Relaxed structures: TaPO5

In TaPO5, a fraction x of the Ta atoms was replaced by Nb. Every composition used one cell of 14 atoms with 2 of these sites, and the atoms and the lattice relaxed.

TaPO5 (P4/nmm), relaxed in PBEsol (VASP):
{"group": "P4/nmm", "origin": 2, "cell": {"a": 6.473, "c": 3.975}, "sites": [["O", "2c", 0.25, 0.25, 0.2245], ["O", "8i", 0.0551, 0.75, 0.2802], ["P", "2b", 0.25, 0.75, 0.5], ["Ta", "2c", 0.25, 0.25, 0.7632]]}

TaPO5 (P4/nmm), relaxed in LAK (VASP):
{"group": "P4/nmm", "origin": 2, "cell": {"a": 6.462, "c": 4.025}, "sites": [["O", "2c", 0.25, 0.25, 0.2206], ["O", "8i", 0.0566, 0.75, 0.2828], ["P", "2b", 0.25, 0.75, 0.5], ["Ta", "2c", 0.25, 0.25, 0.7703]]}

TaPO5 (P4/nmm), relaxed in WC (SIESTA):
{"group": "P4/nmm", "origin": 2, "cell": {"a": 6.47, "c": 3.949}, "sites": [["O", "2c", 0.25, 0.25, 0.2284], ["O", "8i", 0.0546, 0.75, 0.2747], ["P", "2b", 0.25, 0.75, 0.5], ["Ta", "2c", 0.25, 0.25, 0.762]]}

TaNbP2O10 (P4mm), relaxed in PBEsol (VASP):
{"group": "P4mm", "cell": {"a": 6.459, "c": 4.012}, "sites": [["Nb", "1a", 0, 0, 0.7756], ["O", "1a", 0, 0, 0.2191], ["O", "1b", 0.5, 0.5, 0.7773], ["O", "4e", 0, 0.3046, 0.7178], ["O", "4f", 0.1948, 0.5, 0.2809], ["P", "2c", 0, 0.5, 0.5001], ["Ta", "1b", 0.5, 0.5, 0.2327]]}

TaNbP2O10 (P4mm), relaxed in LAK (VASP):
{"group": "P4mm", "cell": {"a": 6.451, "c": 4.078}, "sites": [["Nb", "1a", 0, 0, 0.7831], ["O", "1a", 0, 0, 0.2136], ["O", "1b", 0.5, 0.5, 0.7825], ["O", "4e", 0, 0.3066, 0.715], ["O", "4f", 0.1933, 0.5, 0.284], ["P", "2c", 0, 0.5, 0.4998], ["Ta", "1b", 0.5, 0.5, 0.2252]]}

TaNbP2O10 (P4mm), relaxed in WC (SIESTA):
{"group": "P4mm", "cell": {"a": 6.467, "c": 3.981}, "sites": [["Nb", "1a", 0, 0, 0.7729], ["O", "1a", 0, 0, 0.2258], ["O", "1b", 0.5, 0.5, 0.7732], ["O", "4e", 0, 0.3048, 0.7235], ["O", "4f", 0.1954, 0.5, 0.2753], ["P", "2c", 0, 0.5, 0.4994], ["Ta", "1b", 0.5, 0.5, 0.2342]]}

NbPO5 (P4/nmm), relaxed in PBEsol (VASP):
{"group": "P4/nmm", "origin": 2, "cell": {"a": 6.445, "c": 4.06}, "sites": [["Nb", "2c", 0.25, 0.25, 0.7787], ["O", "2c", 0.25, 0.25, 0.2156], ["O", "8i", 0.0548, 0.75, 0.2833], ["P", "2b", 0.25, 0.75, 0.5]]}

NbPO5 (P4/nmm), relaxed in LAK (VASP):
{"group": "P4/nmm", "origin": 2, "cell": {"a": 6.44, "c": 4.141}, "sites": [["Nb", "2c", 0.25, 0.25, 0.7858], ["O", "2c", 0.25, 0.25, 0.2086], ["O", "8i", 0.0567, 0.75, 0.2867], ["P", "2b", 0.25, 0.75, 0.5]]}

NbPO5 (P4/nmm), relaxed in WC (SIESTA):
{"group": "P4/nmm", "origin": 2, "cell": {"a": 6.46, "c": 4.023}, "sites": [["Nb", "2c", 0.25, 0.25, 0.7771], ["O", "2c", 0.25, 0.25, 0.2237], ["O", "8i", 0.0549, 0.75, 0.2773], ["P", "2b", 0.25, 0.75, 0.5]]}
